Trigonal In7P6Sb from first principles

The starting structure is that of InP (F-43m), with 1/7 of the P replaced by Sb in one ordered arrangement.

Method
VASP relaxed the cell in r2SCAN, with PBE PAW potentials (P, In_d, Sb), a 450 eV cutoff, Gaussian smearing of 0.1 eV. A copy was also relaxed with PBEsol (VASP) and the machine-learned potential PET-OMat-S.

Computing times, on virtual CPUs of a shared AMD EPYC server
Method | k-points | One run
r2SCAN (VASP) | 7×7×7 | 4.1 min on 8 CPUs
PBEsol (VASP) | 7×7×7 | 3.5 min on 6 CPUs
mBEEF (VASP) | 7×7×7 | 6.3 min on 6 CPUs
HSE06 (VASP) | 4×4×4 | 72 min on 16 CPUs
PET-OMat-S | n/a | under 1 s on 1 CPU
One run is the wall time to compute the 14-atom cell from scratch, at fixed geometry with those k-points, plus any analysis of its bands, orbitals and charges, which differs between methods. Semilocal runs correct the energies, forces and stresses of HSE06 (VASP) for a coarse k-mesh, and a single run's time leaves them out.

The formation energy's elemental references include orthorhombic P.

Properties
Formation energy (eV/atom): r2SCAN gives −0.321, PBEsol gives −0.158, PET-OMat-S gives −0.188
Volume per atom (Å³): r2SCAN gives 26.99, PBEsol gives 26.62, PET-OMat-S gives 27.73
Bulk modulus (GPa): PET-OMat-S gives 53

It has no band gap in r2SCAN.

Experiment
The measured band gap is 1.052 eV at 10 K (quoted by Talwar et al., 2023; on samples of about this composition whose sites are disordered), while r2SCAN gives 0.00 eV.

Stability
At 0 K, PET-OMat-S finds no imaginary vibration in a supercell of 56 atoms.

Structure
The crystal is trigonal (R3m). Its primitive cell in POSCAR format:
In7P6Sb
1.0
2.1184 3.6692 0
-2.1184 3.6692 0
0 -2.4461 24.3041
P In Sb
6 7 1
Direct
0.9649 0.9649 0.8946
0.2518 0.2518 0.7554
0.5387 0.5387 0.6162
0.104 0.104 0.3121
0.391 0.391 0.1729
0.6779 0.6779 0.0337
0 0 0.9999
0.2869 0.2869 0.8608
0.5739 0.5739 0.7217
0.8608 0.8608 0.5824
0.1389 0.1389 0.4166
0.4261 0.4261 0.2783
0.713 0.713 0.1391
0.8221 0.8221 0.4662